Relaxed structures: SrAl4O7

In SrAl4O7, one Al atom in 16 (site 2 of 2) was replaced by P, Cu or Sb. All runs used one cell of 48 atoms, in which the atoms and the lattice relaxed.

P substituting for Al (site 2 of 2) in SrAl4O7 (C2/c), 1 in 16, relaxed in HSE06:
48
Lattice="4.9752 4.401 5.2885 -5.1576 4.6046 -5.2897 -8.1226 -4.3398 5.215" pbc="T T T"
O -4.416 4.932 -2.422
O -4.626 2.357 -1.538
O -8.077 2.272 -0.968
Al -4.137 3.936 -1.008
O -1.531 6.704 -0.91
O -2.457 4.078 -0.462
O -1.43 0.309 -0.288
O -5.16 4.647 0.309
O -4.172 0.438 0.484
Al -2.498 0.702 1.022
Al -5.619 -0.394 1.168
Sr -7.133 3.029 1.208
Al -8.662 -0.375 1.265
Al -1.965 3.894 1.268
Sr -0.539 7.314 1.341
O -7.125 0.471 1.4
Al 1.149 3.977 1.357
Al -11.49 1.034 1.454
O -0.423 4.733 1.459
P -4.989 5.79 1.523
O -1.941 2.214 1.601
O -9.85 0.667 2.092
O -3.098 4.579 2.324
O -2.265 -0.386 2.368
O -5.889 5.048 2.687
O -5.109 -0.409 2.985
O 1.564 4.068 3.125
O -6.075 2.357 3.394
Al -3.441 -0.834 3.59
Al 3.231 3.631 3.676
Al -9.42 0.733 3.834
Sr -7.734 -2.635 3.888
Al -6.257 0.691 3.851
Sr -1.301 1.637 3.851
Al -2.78 5.004 3.945
O -7.859 -0.041 3.963
Al 0.364 5.053 4.033
Al -5.645 3.885 4.078
O -1.182 4.264 4.316
O -4.042 4.064 4.811
O -3.159 0.333 4.91
O -6.755 4.378 5.35
O -5.836 0.649 5.636
O -6.715 -2.004 6.117
Al -4.164 0.854 6.244
O -0.935 2.251 6.235
O -3.869 2.38 7.02
O -3.858 -0.299 7.546

P substituting for Al (site 2 of 2) in SrAl4O7 (C2/c), 1 in 16, relaxed in PBEsol:
48
Lattice="4.9486 4.403 5.2171 -5.1442 4.6289 -5.2236 -8.1504 -4.3442 5.2135" pbc="T T T"
O -4.424 4.975 -2.375
O -4.656 2.379 -1.544
Al -4.153 3.945 -0.973
O -8.083 2.29 -0.907
O -1.537 6.732 -0.865
O -2.469 4.089 -0.424
O -1.387 0.323 -0.288
O -5.185 4.655 0.337
O -4.164 0.45 0.429
Al -2.5 0.713 0.996
Al -5.626 -0.379 1.109
Sr -7.137 3.087 1.22
Al -8.669 -0.371 1.345
Al -1.985 3.909 1.305
Sr -0.541 7.384 1.325
Al -11.51 1.069 1.505
O -7.123 0.484 1.559
O -1.936 2.222 1.615
O -0.447 4.777 1.588
P -4.997 5.824 1.553
O -9.865 0.69 2.142
O -2.254 -0.392 2.344
O -3.184 4.579 2.315
O -5.926 5.087 2.719
O -5.106 -0.411 2.942
O 1.564 4.064 3.039
O -6.114 2.382 3.356
Al -3.455 -0.84 3.554
Al 3.22 3.631 3.61
Al -6.313 0.687 3.737
Sr -1.308 1.599 3.829
Sr -7.738 -2.672 3.884
Al -9.456 0.749 3.887
Al -2.838 5.021 3.934
Al 0.304 5.05 3.876
O -7.905 -0.063 4.089
Al -5.685 3.891 4.085
O -1.245 4.27 4.345
O -4.076 4.076 4.821
O -3.151 0.333 4.876
O -6.81 4.379 5.35
O -5.861 0.673 5.558
O -6.749 -2.005 6.06
Al -4.196 0.857 6.191
O -0.977 2.25 6.171
Al -7.026 -0.341 6.462
O -3.91 2.377 7.009
O -3.867 -0.313 7.489

P substituting for Al (site 2 of 2) in SrAl4O7 (C2/c), 1 in 16, relaxed in r2SCAN:
48
Lattice="4.9632 4.4003 5.2994 -5.1511 4.6072 -5.2979 -8.0937 -4.3337 5.2125" pbc="T T T"
O -4.415 4.94 -2.428
O -4.627 2.358 -1.543
O -8.064 2.27 -0.979
Al -4.138 3.939 -1.015
O -1.535 6.703 -0.907
O -2.459 4.077 -0.468
O -1.418 0.31 -0.292
O -5.159 4.647 0.303
O -4.158 0.444 0.485
Al -2.482 0.704 1.021
Al -5.604 -0.39 1.168
Sr -7.106 3.032 1.199
Al -8.64 -0.367 1.258
Al -1.965 3.897 1.261
Sr -0.535 7.312 1.341
O -7.106 0.481 1.4
Al -11.461 1.047 1.444
Al 1.143 3.981 1.365
O -0.429 4.741 1.464
P -4.975 5.799 1.518
O -1.921 2.218 1.594
O -9.822 0.683 2.082
O -3.106 4.569 2.323
O -2.25 -0.383 2.37
O -5.869 5.058 2.695
O -5.094 -0.411 2.988
O 1.558 4.064 3.134
O -6.055 2.361 3.39
Al -3.426 -0.831 3.593
Al 3.228 3.629 3.684
Al -9.394 0.74 3.825
Sr -7.694 -2.623 3.877
Al -6.235 0.696 3.856
Sr -1.289 1.651 3.853
Al -2.774 5.001 3.943
O -7.837 -0.037 3.965
Al 0.365 5.053 4.043
Al -5.629 3.887 4.08
O -1.181 4.26 4.324
O -4.027 4.058 4.815
O -3.142 0.338 4.913
O -6.738 4.383 5.353
O -5.817 0.664 5.642
O -6.686 -1.992 6.114
Al -4.144 0.863 6.25
O -0.948 2.255 6.252
O -3.865 2.389 7.034
O -3.833 -0.295 7.55

P substituting for Al (site 2 of 2) in SrAl4O7 (C2/c), 1 in 16, relaxed in r2SCAN+D3(BJ):
48
Lattice="4.9423 4.382 5.2866 -5.135 4.5962 -5.2866 -8.0541 -4.3152 5.1944" pbc="T T T"
O -4.401 4.935 -2.422
O -4.622 2.354 -1.545
O -8.038 2.261 -0.976
Al -4.127 3.929 -1.016
O -1.541 6.681 -0.895
O -2.451 4.054 -0.471
O -1.406 0.318 -0.297
O -5.138 4.637 0.303
O -4.142 0.448 0.478
Al -2.469 0.703 1.016
Al -5.576 -0.39 1.169
Sr -7.069 3.026 1.185
Al -8.601 -0.361 1.253
Al -1.965 3.887 1.256
Sr -0.532 7.29 1.335
O -7.071 0.488 1.396
Al -11.411 1.056 1.432
Al 1.133 3.971 1.355
O -0.434 4.734 1.466
P -4.95 5.79 1.513
O -1.913 2.213 1.597
O -9.775 0.699 2.07
O -3.118 4.557 2.306
O -2.234 -0.388 2.359
O -5.838 5.053 2.693
O -5.071 -0.414 2.981
O 1.55 4.044 3.122
O -6.027 2.356 3.365
Al -3.407 -0.832 3.582
Al 3.216 3.613 3.674
Al -9.354 0.743 3.811
Al -6.206 0.699 3.84
Sr -1.276 1.648 3.845
Sr -7.646 -2.609 3.857
Al -2.768 4.98 3.926
O -7.802 -0.037 3.958
Al 0.358 5.034 4.024
Al -5.605 3.875 4.064
O -1.182 4.235 4.297
O -4.005 4.029 4.801
O -3.121 0.34 4.895
O -6.711 4.366 5.337
O -5.791 0.679 5.623
O -6.649 -1.978 6.083
Al -4.12 0.864 6.232
O -0.955 2.244 6.24
O -3.856 2.384 7.027
O -3.805 -0.3 7.523

Cu substituting for Al (site 2 of 2) in SrAl4O7 (C2/c), 1 in 16, spin-polarized, relaxed in HSE06:
48
Lattice="4.9745 4.4775 5.3432 -5.0273 4.5634 -5.3666 -8.1049 -4.4869 5.3122" pbc="T T T"
O -4.308 4.893 -2.461
O -4.423 2.229 -1.762
Al -4.035 3.791 -1.124
O -7.966 2.226 -0.953
O -1.405 6.716 -0.942
O -2.378 4.061 -0.511
O -1.48 0.331 -0.256
O -5.152 4.232 0.168
O -4.203 0.518 0.488
Al -2.527 0.761 1.072
Al -8.522 -0.493 1.252
O -6.978 0.322 1.324
Sr -6.969 2.906 1.305
Al -1.965 3.952 1.252
O -0.4 4.725 1.33
Sr -0.433 7.323 1.319
Al -5.425 -0.459 1.357
Al 1.166 3.961 1.405
Al -11.368 0.843 1.521
Cu -4.804 5.453 1.562
O -2.109 2.304 1.716
O -9.707 0.527 2.13
O -3.115 4.912 2.196
O -2.297 -0.371 2.397
O -5.9 4.89 2.925
O -5.02 -0.488 3.128
O 1.555 4.027 3.172
O -5.969 2.2 3.544
Al -3.345 -0.795 3.736
Al 3.227 3.701 3.754
Al -9.311 0.587 3.892
Al -2.754 5.053 3.939
Sr -7.721 -2.782 3.98
O -7.749 -0.188 3.967
Al -6.173 0.561 4.037
Sr -1.208 1.674 3.962
O -1.181 4.307 4.029
Al 0.383 5.059 4.063
Al -5.586 3.739 4.231
O -3.927 4.028 4.832
O -3.096 0.343 5.051
O -6.651 4.189 5.543
O -5.785 0.506 5.808
O -0.361 2.387 6.122
O -6.726 -2.165 6.226
Al -4.111 0.792 6.399
O -3.724 2.339 7.08
O -3.848 -0.334 7.727

Cu substituting for Al (site 2 of 2) in SrAl4O7 (C2/c), 1 in 16, spin-polarized, relaxed in PBEsol:
48
Lattice="4.9643 4.4824 5.3292 -4.9987 4.5553 -5.3585 -8.1177 -4.5052 5.3368" pbc="T T T"
O -4.313 4.899 -2.464
O -4.419 2.224 -1.784
Al -4.041 3.789 -1.122
O -7.928 2.215 -0.888
O -1.374 6.715 -0.915
O -2.381 4.052 -0.495
O -1.458 0.342 -0.261
O -5.182 4.227 0.145
O -4.193 0.531 0.481
Al -2.513 0.766 1.071
Al -8.506 -0.51 1.312
O -6.961 0.325 1.347
Sr -6.93 2.909 1.321
Al -1.978 3.965 1.278
O -0.407 4.756 1.324
Sr -0.424 7.334 1.314
Al -5.402 -0.465 1.352
Al 1.161 3.967 1.373
Al -11.365 0.823 1.551
Cu -4.832 5.452 1.581
O -2.106 2.307 1.742
O -9.704 0.516 2.174
O -3.132 4.928 2.229
O -2.287 -0.385 2.395
O -5.9 4.868 2.968
O -5.014 -0.528 3.129
O 1.558 4.018 3.147
O -5.961 2.175 3.533
Al -3.335 -0.814 3.744
Al 3.235 3.7 3.736
Al -9.311 0.559 3.946
Sr -7.727 -2.819 4.006
O -7.749 -0.244 3.986
Al -6.173 0.531 4.03
Sr -1.222 1.648 3.958
O -1.184 4.27 4.024
Al -2.76 5.04 3.978
Al 0.379 5.052 4.032
Al -5.584 3.703 4.265
O -3.924 3.998 4.871
O -3.096 0.353 5.048
O -6.666 4.146 5.573
O -5.794 0.502 5.812
O -0.333 2.388 6.063
O -6.744 -2.183 6.213
Al -4.114 0.781 6.408
O -3.715 2.318 7.122
O -3.84 -0.362 7.731

Cu substituting for Al (site 2 of 2) in SrAl4O7 (C2/c), 1 in 16, spin-polarized, relaxed in r2SCAN:
48
Lattice="4.9671 4.4747 5.3532 -5.0209 4.5631 -5.3777 -8.0857 -4.4849 5.3163" pbc="T T T"
O -4.306 4.892 -2.473
O -4.415 2.224 -1.772
Al -4.032 3.79 -1.133
O -7.952 2.223 -0.951
O -1.406 6.709 -0.942
O -2.373 4.052 -0.523
O -1.475 0.33 -0.255
O -5.147 4.229 0.156
O -4.197 0.527 0.493
Al -2.519 0.762 1.074
Al -8.503 -0.49 1.242
Al -1.966 3.954 1.241
O -6.962 0.328 1.323
Sr -6.948 2.905 1.304
O -0.401 4.726 1.328
Sr -0.437 7.312 1.321
Al -5.411 -0.452 1.371
Al 1.164 3.961 1.416
Al -11.347 0.846 1.513
Cu -4.801 5.461 1.557
O -2.107 2.308 1.718
O -9.685 0.535 2.121
O -3.105 4.924 2.189
O -2.291 -0.372 2.402
O -5.892 4.887 2.934
O -5.011 -0.498 3.141
O 1.55 4.016 3.185
O -5.949 2.192 3.543
Al -3.334 -0.799 3.745
Al 3.225 3.696 3.763
Al -9.291 0.585 3.885
Al -2.751 5.05 3.935
Sr -7.702 -2.774 3.983
O -7.731 -0.191 3.97
Sr -1.203 1.677 3.964
O -1.18 4.302 4.027
Al -6.157 0.558 4.052
Al 0.383 5.054 4.077
Al -5.574 3.732 4.235
O -3.914 4.016 4.832
O -3.085 0.344 5.058
O -6.639 4.183 5.548
O -5.773 0.515 5.823
O -0.357 2.4 6.12
O -6.705 -2.16 6.228
Al -4.096 0.794 6.41
O -3.711 2.342 7.092
O -3.834 -0.335 7.738

Cu substituting for Al (site 2 of 2) in SrAl4O7 (C2/c), 1 in 16, spin-polarized, relaxed in r2SCAN+D3(BJ):
48
Lattice="4.952 4.4595 5.341 -5.0064 4.5488 -5.3658 -8.0566 -4.4698 5.2999" pbc="T T T"
O -4.296 4.883 -2.467
O -4.399 2.216 -1.778
Al -4.022 3.777 -1.133
O -7.929 2.214 -0.94
O -1.405 6.686 -0.931
O -2.365 4.03 -0.523
O -1.467 0.336 -0.258
O -5.134 4.213 0.155
O -4.184 0.536 0.491
Al -2.509 0.761 1.072
Al -8.474 -0.487 1.238
Al -1.961 3.943 1.238
O -6.938 0.333 1.316
Sr -6.924 2.894 1.298
O -0.4 4.715 1.324
Sr -0.436 7.286 1.317
Al -5.391 -0.448 1.365
Al 1.161 3.95 1.411
Al -11.31 0.846 1.503
Cu -4.784 5.448 1.551
O -2.103 2.302 1.721
O -9.651 0.542 2.111
O -3.093 4.918 2.183
O -2.282 -0.379 2.391
O -5.872 4.876 2.926
O -4.995 -0.507 3.132
O 1.544 3.994 3.178
O -5.924 2.183 3.52
Al -3.321 -0.8 3.735
Al 3.216 3.681 3.756
Al -9.26 0.582 3.873
Al -2.741 5.031 3.927
Sr -7.674 -2.763 3.97
O -7.704 -0.195 3.956
Al -6.134 0.555 4.039
Sr -1.199 1.674 3.953
O -1.175 4.281 4.015
Al 0.384 5.036 4.065
Al -5.555 3.717 4.22
O -3.898 3.993 4.818
O -3.072 0.35 5.041
O -6.618 4.163 5.532
O -5.754 0.524 5.808
O -0.349 2.395 6.095
O -6.675 -2.151 6.2
Al -4.079 0.793 6.394
O -3.698 2.336 7.082
O -3.816 -0.341 7.714

Sb substituting for Al (site 2 of 2) in SrAl4O7 (C2/c), 1 in 16, relaxed in HSE06:
48
Lattice="4.9639 4.4215 5.3226 -5.1538 4.6587 -5.3458 -8.1073 -4.3832 5.2703" pbc="T T T"
O -4.417 4.978 -2.451
O -4.51 2.333 -1.694
Al -4.119 3.91 -1.095
O -8.115 2.308 -1.041
O -1.524 6.759 -0.942
O -2.456 4.127 -0.467
O -1.453 0.305 -0.279
O -5.172 4.507 0.202
O -4.188 0.496 0.471
Al -2.51 0.715 1.038
Al -5.638 -0.316 1.184
Sr -7.115 3.095 1.241
Al -8.64 -0.376 1.289
O -7.144 0.565 1.305
Al -1.957 3.899 1.26
Sr -0.531 7.366 1.324
Al 1.151 3.96 1.377
O -0.42 4.728 1.392
Al -11.481 1.032 1.484
O -1.984 2.235 1.634
Sb -4.706 5.892 1.568
O -9.839 0.667 2.119
O -3.115 4.616 2.341
O -2.278 -0.369 2.393
O -5.931 5.066 2.878
O -5.101 -0.365 3.004
O 1.554 4.04 3.145
O -6.091 2.354 3.477
Al -3.434 -0.798 3.641
Al 3.228 3.642 3.711
Sr -7.718 -2.676 3.914
O -7.841 -0.051 3.921
Al -9.402 0.735 3.86
Al -6.245 0.692 3.932
Sr -1.285 1.641 3.903
Al -2.782 5.042 4.025
Al 0.388 5.081 4.034
Al -5.681 3.877 4.189
O -1.18 4.348 4.214
O -4.043 4.078 4.859
O -3.161 0.327 4.982
O -6.778 4.336 5.475
O -5.83 0.6 5.706
O -6.71 -2.065 6.174
O -1.019 2.424 6.189
Al -4.161 0.858 6.323
O -3.891 2.397 7.082
O -3.858 -0.289 7.636

Sb substituting for Al (site 2 of 2) in SrAl4O7 (C2/c), 1 in 16, relaxed in PBEsol:
48
Lattice="4.9495 4.4293 5.2755 -5.1398 4.6673 -5.2981 -8.1381 -4.391 5.2742" pbc="T T T"
O -4.433 5.008 -2.414
O -4.52 2.349 -1.7
Al -4.128 3.92 -1.064
O -8.133 2.32 -0.978
O -1.517 6.773 -0.895
O -2.461 4.132 -0.433
O -1.414 0.32 -0.277
O -5.197 4.506 0.231
O -4.166 0.513 0.454
Al -2.495 0.723 1.034
Al -5.664 -0.304 1.089
O -7.17 0.594 1.333
Sr -7.124 3.125 1.254
Al -1.959 3.914 1.295
Al 1.151 3.97 1.325
Sr -0.535 7.4 1.323
Al -8.659 -0.381 1.362
O -0.42 4.766 1.435
Al -11.515 1.039 1.522
Sb -4.727 5.919 1.607
O -1.966 2.241 1.662
O -9.871 0.679 2.162
O -2.266 -0.387 2.382
O -3.119 4.634 2.379
O -5.977 5.076 2.902
O -5.115 -0.368 2.953
O 1.562 4.037 3.1
O -6.129 2.359 3.445
Al -3.459 -0.8 3.614
Al 3.237 3.644 3.674
Sr -7.734 -2.703 3.914
O -7.875 -0.086 3.931
Al -9.432 0.736 3.905
Al -6.273 0.68 3.871
Sr -1.295 1.602 3.897
Al 0.383 5.092 3.958
Al -2.805 5.053 4.075
Al -5.715 3.868 4.2
O -1.184 4.345 4.275
O -4.074 4.065 4.876
O -3.171 0.339 4.953
O -6.829 4.323 5.482
O -5.857 0.605 5.66
O -6.75 -2.072 6.13
O -1.082 2.417 6.155
Al -4.188 0.862 6.292
O -3.939 2.391 7.095
O -3.871 -0.305 7.598

Sb substituting for Al (site 2 of 2) in SrAl4O7 (C2/c), 1 in 16, relaxed in r2SCAN:
48
Lattice="4.9518 4.4164 5.3437 -5.1532 4.6599 -5.3614 -8.0698 -4.367 5.2654" pbc="T T T"
O -4.418 4.979 -2.466
O -4.509 2.327 -1.702
O -8.096 2.31 -1.057
Al -4.122 3.908 -1.11
O -1.53 6.754 -0.941
O -2.46 4.12 -0.479
O -1.449 0.307 -0.281
O -5.178 4.506 0.185
O -4.185 0.495 0.477
Al -2.501 0.717 1.041
Al -5.616 -0.314 1.225
Sr -7.092 3.1 1.235
Al -1.958 3.901 1.249
Al -8.612 -0.36 1.269
O -7.114 0.579 1.288
Sr -0.54 7.354 1.331
Al 1.143 3.961 1.395
O -0.425 4.734 1.381
Al -11.447 1.052 1.463
Sb -4.685 5.899 1.544
O -1.978 2.24 1.634
O -9.803 0.695 2.099
O -3.122 4.618 2.33
O -2.265 -0.363 2.399
O -5.904 5.078 2.875
O -5.081 -0.361 3.028
O 1.544 4.028 3.163
O -6.067 2.362 3.471
Al -3.409 -0.788 3.658
Al 3.222 3.637 3.729
Al -9.37 0.749 3.844
Sr -7.672 -2.652 3.901
O -7.81 -0.039 3.913
Sr -1.266 1.665 3.911
Al -6.218 0.707 3.954
Al -2.774 5.039 4.016
Al 0.383 5.07 4.058
Al -5.661 3.887 4.185
O -1.182 4.327 4.184
O -4.023 4.072 4.86
O -3.137 0.34 4.996
O -6.756 4.35 5.473
O -5.805 0.626 5.723
O -6.673 -2.043 6.17
O -1.04 2.43 6.231
Al -4.134 0.876 6.339
O -3.887 2.416 7.105
O -3.827 -0.275 7.65

Sb substituting for Al (site 2 of 2) in SrAl4O7 (C2/c), 1 in 16, relaxed in r2SCAN+D3(BJ):
48
Lattice="4.932 4.4015 5.327 -5.1366 4.646 -5.3424 -8.0378 -4.3482 5.2459" pbc="T T T"
O -4.407 4.973 -2.456
O -4.498 2.321 -1.702
Al -4.112 3.898 -1.107
O -8.073 2.303 -1.047
O -1.531 6.732 -0.924
O -2.454 4.101 -0.476
O -1.437 0.316 -0.285
O -5.163 4.493 0.188
O -4.166 0.499 0.474
Al -2.486 0.716 1.038
Al -5.598 -0.311 1.21
Sr -7.064 3.096 1.227
Al -1.954 3.891 1.249
Al -8.583 -0.355 1.273
O -7.09 0.588 1.28
Sr -0.54 7.33 1.329
Al 1.137 3.951 1.385
O -0.427 4.728 1.383
Al -11.406 1.058 1.453
Sb -4.665 5.89 1.539
O -1.967 2.234 1.638
O -9.766 0.71 2.091
O -3.118 4.606 2.328
O -2.249 -0.368 2.389
O -5.878 5.073 2.871
O -5.062 -0.363 3.013
O 1.537 4.007 3.151
O -6.044 2.358 3.445
Al -3.397 -0.785 3.644
Al 3.212 3.624 3.718
Al -9.337 0.752 3.834
Sr -7.633 -2.638 3.88
O -7.782 -0.04 3.898
Al -6.194 0.708 3.932
Sr -1.258 1.662 3.901
Al -2.766 5.021 4.014
Al 0.382 5.053 4.04
Al -5.641 3.875 4.17
O -1.177 4.304 4.18
O -4.008 4.045 4.849
O -3.124 0.349 4.975
O -6.736 4.334 5.456
O -5.785 0.639 5.699
O -6.644 -2.028 6.134
O -1.055 2.418 6.222
Al -4.118 0.881 6.317
O -3.889 2.413 7.098
O -3.807 -0.277 7.618
